Relaxed structures: TiPtO4

The Ti and Pt atoms of TiPtO4 were arranged in different patterns on the sites that they share. All patterns used one cell of 24 atoms with 8 of these sites, and the atoms and the lattice relaxed.

TiPtO4 (P-421m), relaxed in PBEsol (Quantum ESPRESSO):
{"group": "P-42_1m", "cell": {"a": 4.59, "c": 6.057}, "sites": [["O", "4e", 0.1938, 0.3062, 0.8806], ["O", "4e", 0.1956, 0.3044, 0.3643], ["Pt", "2c", 0, 0.5, 0.6227], ["Ti", "2c", 0, 0.5, 0.1228]]}
